Relaxed structures: NiCuAl2

Films of NiCuAl2 with (110) faces were cut to different thicknesses. Each has the bulk's composition, and bare surfaces. The in-plane lattice was held at the bulk's, and all atoms relaxed.

NiCuAl2 (P4/mmm), relaxed in PBEsol (GPAW):
{"group": "P4/mmm", "cell": {"a": 2.894, "c": 5.884}, "sites": [["Al", "2h", 0.5, 0.5, 0.2612], ["Cu", "1a", 0, 0, 0], ["Ni", "1b", 0, 0, 0.5]]}

The (110) surface of NiCuAl2 (P4/mmm), 4.1 Å film, relaxed in PBEsol (GPAW):
8
Lattice="5.8842 0 0 0 4.0932 0 0 0 15.0438" pbc="T T F"
Al 1.532 0 6.448
Al 4.352 0 6.448
Cu 0 2.047 6.486
Ni 2.942 2.047 6.608
Ni 2.942 0 8.435
Cu 0 0 8.558
Al 1.532 2.047 8.595
Al 4.352 2.047 8.595
